Relaxed structures: Ga2Al2BAs5

In Ga2Al2BAs5, one Al atom in 8 (site 2 of 2) was replaced by Si, Ge or Sn. All runs used one cell of 40 atoms, in which the atoms and the lattice relaxed.

Ga2Al2BAs5 (R3m), relaxed in r2SCAN+rVV10:
{"group": "R3m", "cell": {"a": 3.889, "c": 47.811}, "sites": [["Al", "3a", 0, 0, 0.8015], ["Al", "3a", 0, 0, 0.9965], ["As", "3a", 0, 0, 0.1529], ["As", "3a", 0, 0, 0.3479], ["As", "3a", 0, 0, 0.5551], ["As", "3a", 0, 0, 0.7504], ["As", "3a", 0, 0, 0.945], ["B", "3a", 0, 0, 0.5982], ["Ga", "3a", 0, 0, 0.2038], ["Ga", "3a", 0, 0, 0.3988]]}

Si substituting for Al (site 2 of 2) in Ga2Al2BAs5 (R3m), 1 in 8, relaxed in r2SCAN:
{"group": "R3m", "cell": {"a": 7.808, "c": 47.771}, "sites": [["Al", "3a", 0, 0, 0.9968], ["Al", "9b", 0.0038, 0.5019, 0.8009], ["Al", "9b", 0.1672, 0.3344, 0.3293], ["As", "3a", 0, 0, 0.1533], ["As", "3a", 0, 0, 0.3471], ["As", "3a", 0, 0, 0.5546], ["As", "3a", 0, 0, 0.7518], ["As", "3a", 0, 0, 0.9452], ["As", "9b", 0.0004, 0.5002, 0.5555], ["As", "9b", 0.0019, 0.5009, 0.348], ["As", "9b", 0.1675, 0.3349, 0.0835], ["As", "9b", 0.1678, 0.3356, 0.2779], ["As", "9b", 0.1681, 0.3361, 0.4858], ["B", "3a", 0, 0, 0.5982], ["B", "9b", 0.003, 0.5015, 0.5989], ["Ga", "3a", 0, 0, 0.2046], ["Ga", "3a", 0, 0, 0.3979], ["Ga", "9b", 0.1673, 0.3346, 0.7323], ["Ga", "9b", 0.1678, 0.3355, 0.5376], ["Si", "3a", 0, 0, 0.8018]]}

Si substituting for Al (site 2 of 2) in Ga2Al2BAs5 (R3m), 1 in 8, relaxed in PBEsol:
{"group": "R3m", "cell": {"a": 7.781, "c": 47.749}, "sites": [["Al", "3a", 0, 0, 0.9966], ["Al", "9b", 0.0043, 0.5021, 0.8008], ["Al", "9b", 0.1673, 0.3345, 0.3291], ["As", "3a", 0, 0, 0.1536], ["As", "3a", 0, 0, 0.347], ["As", "3a", 0, 0, 0.5547], ["As", "3a", 0, 0, 0.7518], ["As", "3a", 0, 0, 0.9449], ["As", "9b", 0.0004, 0.5002, 0.5557], ["As", "9b", 0.002, 0.501, 0.348], ["As", "9b", 0.1675, 0.335, 0.0834], ["As", "9b", 0.1677, 0.3354, 0.2776], ["As", "9b", 0.168, 0.336, 0.486], ["B", "3a", 0, 0, 0.5982], ["B", "9b", 0.0026, 0.5013, 0.599], ["Ga", "3a", 0, 0, 0.2047], ["Ga", "3a", 0, 0, 0.3977], ["Ga", "9b", 0.1672, 0.3343, 0.7322], ["Ga", "9b", 0.1678, 0.3356, 0.5377], ["Si", "3a", 0, 0, 0.8019]]}

Si substituting for Al (site 2 of 2) in Ga2Al2BAs5 (R3m), 1 in 8, relaxed in r2SCAN+rVV10:
{"group": "R3m", "cell": {"a": 7.783, "c": 47.619}, "sites": [["Al", "3a", 0, 0, 0.9968], ["Al", "9b", 0.0041, 0.5021, 0.8009], ["Al", "9b", 0.1672, 0.3344, 0.3292], ["As", "3a", 0, 0, 0.1534], ["As", "3a", 0, 0, 0.3471], ["As", "3a", 0, 0, 0.5544], ["As", "3a", 0, 0, 0.7518], ["As", "3a", 0, 0, 0.9452], ["As", "9b", 0.0005, 0.5003, 0.5555], ["As", "9b", 0.002, 0.501, 0.348], ["As", "9b", 0.1675, 0.335, 0.0835], ["As", "9b", 0.1679, 0.3359, 0.2778], ["As", "9b", 0.1681, 0.3362, 0.4858], ["B", "3a", 0, 0, 0.5981], ["B", "9b", 0.0033, 0.5017, 0.5989], ["Ga", "3a", 0, 0, 0.2046], ["Ga", "3a", 0, 0, 0.3978], ["Ga", "9b", 0.1672, 0.3345, 0.7323], ["Ga", "9b", 0.1678, 0.3356, 0.5376], ["Si", "3a", 0, 0, 0.8019]]}

Ge substituting for Al (site 2 of 2) in Ga2Al2BAs5 (R3m), 1 in 8, relaxed in r2SCAN:
{"group": "R3m", "cell": {"a": 7.82, "c": 47.968}, "sites": [["Al", "3a", 0, 0, 0.9962], ["Al", "9b", 0.0002, 0.5001, 0.9962], ["Al", "9b", 0.0032, 0.5016, 0.801], ["As", "3a", 0, 0, 0.1531], ["As", "3a", 0, 0, 0.3476], ["As", "3a", 0, 0, 0.5555], ["As", "3a", 0, 0, 0.7498], ["As", "3a", 0, 0, 0.9449], ["As", "9b", 0.0004, 0.5002, 0.3476], ["As", "9b", 0.0004, 0.5002, 0.9449], ["As", "9b", 0.007, 0.5035, 0.1532], ["As", "9b", 0.1668, 0.3336, 0.8887], ["As", "9b", 0.167, 0.334, 0.0835], ["B", "3a", 0, 0, 0.5988], ["B", "9b", 0.1667, 0.3333, 0.932], ["Ga", "3a", 0, 0, 0.2042], ["Ga", "3a", 0, 0, 0.3984], ["Ga", "9b", 0.1667, 0.3335, 0.5378], ["Ga", "9b", 0.1677, 0.3355, 0.7318], ["Ge", "3a", 0, 0, 0.8017]]}

Ge substituting for Al (site 2 of 2) in Ga2Al2BAs5 (R3m), 1 in 8, relaxed in PBEsol:
{"group": "R3m", "cell": {"a": 7.796, "c": 47.95}, "sites": [["Al", "3a", 0, 0, 0.996], ["Al", "9b", 0.0001, 0.5001, 0.9959], ["Al", "9b", 0.0038, 0.5019, 0.8009], ["As", "3a", 0, 0, 0.1534], ["As", "3a", 0, 0, 0.3475], ["As", "3a", 0, 0, 0.5557], ["As", "3a", 0, 0, 0.75], ["As", "3a", 0, 0, 0.9447], ["As", "9b", 0.0003, 0.5002, 0.9446], ["As", "9b", 0.0006, 0.5003, 0.3476], ["As", "9b", 0.0069, 0.5035, 0.1533], ["As", "9b", 0.1667, 0.3335, 0.889], ["As", "9b", 0.1671, 0.3342, 0.0834], ["B", "3a", 0, 0, 0.5989], ["B", "9b", 0.0002, 0.5001, 0.5988], ["Ga", "3a", 0, 0, 0.2045], ["Ga", "3a", 0, 0, 0.3982], ["Ga", "9b", 0.1668, 0.3336, 0.5379], ["Ga", "9b", 0.1676, 0.3353, 0.7318], ["Ge", "3a", 0, 0, 0.8018]]}

Ge substituting for Al (site 2 of 2) in Ga2Al2BAs5 (R3m), 1 in 8, relaxed in r2SCAN+rVV10:
{"group": "R3m", "cell": {"a": 7.795, "c": 47.831}, "sites": [["Al", "3a", 0, 0, 0.0038], ["Al", "9b", 0.1667, 0.3335, 0.3372], ["Al", "9b", 0.1684, 0.3367, 0.5324], ["As", "3a", 0, 0, 0.0551], ["As", "3a", 0, 0, 0.2501], ["As", "3a", 0, 0, 0.4445], ["As", "3a", 0, 0, 0.6524], ["As", "3a", 0, 0, 0.8468], ["As", "9b", 0.0002, 0.5001, 0.4446], ["As", "9b", 0.0007, 0.5003, 0.2499], ["As", "9b", 0.1669, 0.3337, 0.3885], ["As", "9b", 0.1669, 0.3338, 0.9857], ["As", "9b", 0.1701, 0.3403, 0.1802], ["B", "3a", 0, 0, 0.4012], ["B", "9b", 0.1667, 0.3334, 0.7346], ["Ga", "3a", 0, 0, 0.6017], ["Ga", "3a", 0, 0, 0.7957], ["Ga", "9b", 0.0002, 0.5001, 0.7956], ["Ga", "9b", 0.002, 0.501, 0.6015], ["Ge", "3a", 0, 0, 0.1983]]}

Sn substituting for Al (site 2 of 2) in Ga2Al2BAs5 (R3m), 1 in 8, relaxed in r2SCAN:
{"group": "R3m", "cell": {"a": 7.846, "c": 48.132}, "sites": [["Al", "3a", 0, 0, 0.9955], ["Al", "9b", 0.0007, 0.5004, 0.996], ["Al", "9b", 0.0044, 0.5022, 0.8009], ["As", "3a", 0, 0, 0.1533], ["As", "3a", 0, 0, 0.3476], ["As", "3a", 0, 0, 0.5565], ["As", "3a", 0, 0, 0.7468], ["As", "3a", 0, 0, 0.9445], ["As", "9b", 0.0199, 0.5099, 0.1543], ["As", "9b", 0.1669, 0.3338, 0.889], ["As", "9b", 0.167, 0.3339, 0.0834], ["As", "9b", 0.1672, 0.3344, 0.6803], ["As", "9b", 0.1674, 0.3347, 0.2783], ["B", "3a", 0, 0, 0.5994], ["B", "9b", 0.0027, 0.5013, 0.5988], ["Ga", "3a", 0, 0, 0.2046], ["Ga", "3a", 0, 0, 0.3982], ["Ga", "9b", 0.0014, 0.5007, 0.2056], ["Ga", "9b", 0.1698, 0.3397, 0.7309], ["Sn", "3a", 0, 0, 0.801]]}

Sn substituting for Al (site 2 of 2) in Ga2Al2BAs5 (R3m), 1 in 8, relaxed in PBEsol:
{"group": "R3m", "cell": {"a": 7.82, "c": 48.094}, "sites": [["Al", "3a", 0, 0, 0.0047], ["Al", "9b", 0.1671, 0.3342, 0.3375], ["Al", "9b", 0.1693, 0.3387, 0.5325], ["As", "3a", 0, 0, 0.0558], ["As", "3a", 0, 0, 0.2532], ["As", "3a", 0, 0, 0.4433], ["As", "3a", 0, 0, 0.6524], ["As", "3a", 0, 0, 0.8463], ["As", "9b", 0.0004, 0.5002, 0.4441], ["As", "9b", 0.0006, 0.5003, 0.25], ["As", "9b", 0.0009, 0.5005, 0.653], ["As", "9b", 0.0014, 0.5007, 0.0554], ["As", "9b", 0.177, 0.3539, 0.1788], ["B", "3a", 0, 0, 0.4005], ["B", "9b", 0.1681, 0.3363, 0.7344], ["Ga", "3a", 0, 0, 0.6019], ["Ga", "3a", 0, 0, 0.7952], ["Ga", "9b", 0.0063, 0.5031, 0.6025], ["Ga", "9b", 0.1673, 0.3347, 0.1277], ["Sn", "3a", 0, 0, 0.1989]]}

Sn substituting for Al (site 2 of 2) in Ga2Al2BAs5 (R3m), 1 in 8, relaxed in r2SCAN+rVV10:
{"group": "R3m", "cell": {"a": 7.82, "c": 47.981}, "sites": [["Al", "3a", 0, 0, 0.9955], ["Al", "9b", 0.0008, 0.5004, 0.996], ["Al", "9b", 0.0048, 0.5024, 0.8009], ["As", "3a", 0, 0, 0.1534], ["As", "3a", 0, 0, 0.3476], ["As", "3a", 0, 0, 0.5564], ["As", "3a", 0, 0, 0.7468], ["As", "3a", 0, 0, 0.9445], ["As", "9b", 0.0199, 0.5099, 0.1543], ["As", "9b", 0.1669, 0.3338, 0.889], ["As", "9b", 0.167, 0.3339, 0.0834], ["As", "9b", 0.1672, 0.3344, 0.6804], ["As", "9b", 0.1674, 0.3347, 0.2782], ["B", "3a", 0, 0, 0.5994], ["B", "9b", 0.0029, 0.5014, 0.5989], ["Ga", "3a", 0, 0, 0.2046], ["Ga", "3a", 0, 0, 0.3982], ["Ga", "9b", 0.0014, 0.5007, 0.2055], ["Ga", "9b", 0.1698, 0.3397, 0.7309], ["Sn", "3a", 0, 0, 0.801]]}
